Relaxed structures: LiNbO3

One point defect at a time was put into LiNbO3: Li vacancy; O vacancy; Cu interstitial. The perfect cell has 40 atoms. Its lattice was held, and the atoms relaxed.

A neutral Cu interstitial in LiNbO3 (R-3), 40-atom cell, spin-polarized, relaxed in PBEsol (VASP):
41
Lattice="0 5.996 4.7189 -5.1927 -2.998 4.7189 5.1927 -2.998 4.7189" pbc="T T T"
Nb 0.028 0.05 1.967
O 0.749 -1.349 3.417
O -1.548 0.1 3.421
O 0.864 1.356 3.425
Li -2.571 -1.467 4.418
Li 2.62 -1.461 4.415
Li 0.015 3.021 4.409
Li 0.008 -0.017 4.727
O -3.424 -2.721 5.945
O -0.634 4.421 5.944
O 1.696 -2.764 5.993
O 4.143 -1.566 5.953
O -0.959 -1.545 6.005
O -3.241 -0.009 5.992
O 1.905 -0.032 5.989
O -0.876 1.717 5.972
O 1.616 2.87 5.99
Nb 0.007 -2.992 6.799
Nb 2.661 1.536 6.821
Nb -2.606 1.559 6.81
Cu 0.081 0.218 7.111
Nb -2.603 -1.475 7.405
Nb 2.631 -1.498 7.405
Nb 0.034 3.076 7.388
O -1.567 -2.819 8.218
O 0.89 -1.602 8.201
O -1.832 0.09 8.206
O 3.275 0.078 8.221
O -1.639 2.836 8.215
O 0.698 -4.328 8.262
O -4.083 1.651 8.269
O 1.049 1.677 8.254
O 3.491 2.804 8.261
Li -0.003 -0.025 9.488
Li 0.023 -2.972 9.793
Li -2.57 1.531 9.797
Li 2.603 1.541 9.799
O -0.815 -1.298 10.798
O 1.583 -0.033 10.783
O -0.704 1.422 10.786
Nb 0.033 0.047 12.243
